Relaxed structures: NiTe

A uniaxial stress strained NiTe along [0001]. Positive strain is tensile. The atoms and the rest of the lattice relaxed, so that the only stress is the imposed one.

NiTe (P63/mmc), -1% uniaxial strain along [0001], relaxed in PBEsol (VASP):
{"group": "P6_3/mmc", "cell": {"a": 3.984, "c": 5.129}, "sites": [["Ni", "2a", 0, 0, 0], ["Te", "2c", "1/3", "2/3", 0.25]]}

NiTe (P63/mmc), -2% uniaxial strain along [0001], relaxed in PBEsol (VASP):
{"group": "P6_3/mmc", "cell": {"a": 3.996, "c": 5.077}, "sites": [["Ni", "2a", 0, 0, 0], ["Te", "2c", "1/3", "2/3", 0.25]]}

NiTe (P63/mmc), -3% uniaxial strain along [0001], relaxed in PBEsol (VASP):
{"group": "P6_3/mmc", "cell": {"a": 4.008, "c": 5.025}, "sites": [["Ni", "2a", 0, 0, 0], ["Te", "2c", "1/3", "2/3", 0.25]]}

NiTe (P63/mmc), -3% uniaxial strain along [0001], other dimensions held, relaxed in PBEsol (VASP):
{"group": "P6_3/mmc", "cell": {"a": 3.972, "c": 5.025}, "sites": [["Ni", "2a", 0, 0, 0], ["Te", "2c", "1/3", "2/3", 0.25]]}
